Relaxed structures: Al2AsSb

In Al2AsSb, every Al atom was replaced by Ga or In. Each began in the structure of Al2AsSb, and the atoms and the lattice relaxed within its symmetry.

Al2AsSb (R-3m), relaxed in SOGGA11 (VASP):
{"group": "R-3m", "cell": {"a": 3.809, "c": 20.196}, "sites": [["Al", "6c", 0, 0, 0.2608], ["As", "3a", 0, 0, 0], ["Sb", "3b", 0, 0, 0.5]]}

Al2AsSb (R-3m), relaxed in LDA (Quantum ESPRESSO):
{"group": "R-3m", "cell": {"a": 3.756, "c": 19.739}, "sites": [["Al", "6c", 0, 0, 0.26], ["As", "3a", 0, 0, 0], ["Sb", "3b", 0, 0, 0.5]]}

Ga2AsSb (R-3m), relaxed in SOGGA11 (VASP):
{"group": "R-3m", "cell": {"a": 3.825, "c": 20.323}, "sites": [["As", "3a", 0, 0, 0], ["Ga", "6c", 0, 0, 0.2607], ["Sb", "3b", 0, 0, 0.5]]}

Ga2AsSb (R-3m), relaxed in LDA (Quantum ESPRESSO):
{"group": "R-3m", "cell": {"a": 3.774, "c": 19.788}, "sites": [["As", "3a", 0, 0, 0], ["Ga", "6c", 0, 0, 0.26], ["Sb", "3b", 0, 0, 0.5]]}

Ga2AsSb (R-3m), relaxed in r2SCAN (VASP):
{"group": "R-3m", "cell": {"a": 3.83, "c": 20.069}, "sites": [["As", "3a", 0, 0, 0], ["Ga", "6c", 0, 0, 0.2603], ["Sb", "3b", 0, 0, 0.5]]}

In2AsSb (R-3m), relaxed in PBEsol (VASP):
{"group": "R-3m", "cell": {"a": 4.053, "c": 21.116}, "sites": [["As", "3a", 0, 0, 0], ["In", "6c", 0, 0, 0.2585], ["Sb", "3b", 0, 0, 0.5]]}

In2AsSb (R-3m), relaxed in SOGGA11 (VASP):
{"group": "R-3m", "cell": {"a": 4.084, "c": 21.396}, "sites": [["As", "3a", 0, 0, 0], ["In", "6c", 0, 0, 0.2587], ["Sb", "3b", 0, 0, 0.5]]}

In2AsSb (R-3m), relaxed in LDA (Quantum ESPRESSO):
{"group": "R-3m", "cell": {"a": 4.021, "c": 20.708}, "sites": [["As", "3a", 0, 0, 0], ["In", "6c", 0, 0, 0.258], ["Sb", "3b", 0, 0, 0.5]]}

In2AsSb (R-3m), relaxed in r2SCAN (VASP):
{"group": "R-3m", "cell": {"a": 4.096, "c": 21.157}, "sites": [["As", "3a", 0, 0, 0], ["In", "6c", 0, 0, 0.2584], ["Sb", "3b", 0, 0, 0.5]]}

Ga2AsSb (R-3m), held on the lattice of Al2AsSb, relaxed in PBEsol (VASP):
{"group": "R-3m", "cell": {"a": 3.778, "c": 19.945}, "sites": [["As", "3a", 0, 0, 0], ["Ga", "6c", 0, 0, 0.2602], ["Sb", "3b", 0, 0, 0.5]]}

Ga2AsSb (R-3m), held on the lattice of Al2AsSb, relaxed in SOGGA11 (VASP):
{"group": "R-3m", "cell": {"a": 3.809, "c": 20.194}, "sites": [["As", "3a", 0, 0, 0], ["Ga", "6c", 0, 0, 0.2606], ["Sb", "3b", 0, 0, 0.5]]}

Ga2AsSb (R-3m), held on the lattice of Al2AsSb, relaxed in LDA (Quantum ESPRESSO):
{"group": "R-3m", "cell": {"a": 3.756, "c": 19.739}, "sites": [["As", "3a", 0, 0, 0], ["Ga", "6c", 0, 0, 0.2599], ["Sb", "3b", 0, 0, 0.5]]}

Ga2AsSb (R-3m), held on the lattice of Al2AsSb, relaxed in r2SCAN (VASP):
{"group": "R-3m", "cell": {"a": 3.807, "c": 19.856}, "sites": [["As", "3a", 0, 0, 0], ["Ga", "6c", 0, 0, 0.26], ["Sb", "3b", 0, 0, 0.5]]}
